Relaxed structures: Al2O3

Films of Al2O3 with (010) faces were cut to different thicknesses. Each has the bulk's composition, and bare surfaces. The in-plane lattice was held at the bulk's, and all atoms relaxed.

Al2O3 (Pnnm), relaxed in PBE (VASP):
{"group": "Pnnm", "cell": {"a": 4.709, "b": 9.708, "c": 3.024}, "sites": [["Al", "4g", 0.0699, 0.8297, 0], ["O", "2a", 0, 0, 0], ["O", "4g", 0.2478, 0.7735, 0.5]]}

The (010) surface of Al2O3 (Pnnm), 9.7 Å film, relaxed in PBE (VASP):
10
Lattice="3.0244 0 0 0 4.7113 0 0 0 22.2694" pbc="T T F"
O 1.512 3.546 6.568
Al 0 3.966 7.235
O 0 0.1 8.708
Al 0 0.476 10.352
O 1.512 1.335 10.878
O 0 3.69 11.392
Al 1.512 2.832 11.917
O 1.512 2.456 13.561
Al 1.512 1.611 15.034
O 0 1.19 15.702

The (010) surface of Al2O3 (Pnnm), 14.6 Å film, relaxed in PBE (VASP):
15
Lattice="3.0244 0 0 0 4.7113 0 0 0 27.1236" pbc="T T F"
O 1.512 3.427 6.566
Al 0 3.849 7.233
O 0 4.696 8.705
Al 0 0.337 10.354
O 1.512 1.185 10.894
O 0 3.537 11.371
Al 1.512 2.695 11.91
O 1.512 2.356 13.562
Al 1.512 2.017 15.213
O 0 1.174 15.753
O 1.512 3.526 16.23
Al 0 4.375 16.769
O 0 0.016 18.419
Al 0 0.862 19.891
O 1.512 1.284 20.557

The (010) surface of Al2O3 (Pnnm), 19.4 Å film, relaxed in PBE (VASP):
20
Lattice="3.0244 0 0 0 4.7113 0 0 0 31.9778" pbc="T T F"
O 1.512 3.5 6.557
Al 0 3.918 7.225
O 0 0.043 8.703
Al 0 0.392 10.354
O 1.512 1.239 10.894
O 0 3.591 11.368
Al 1.512 2.749 11.909
O 1.512 2.41 13.56
Al 1.512 2.095 15.216
O 0 1.262 15.768
O 1.512 3.618 16.209
Al 0 4.451 16.761
O 0 0.055 18.418
Al 0 0.394 20.069
O 1.512 1.235 20.61
O 0 3.595 21.084
Al 1.512 2.747 21.624
O 1.512 2.399 23.275
Al 1.512 1.562 24.752
O 0 1.145 25.421
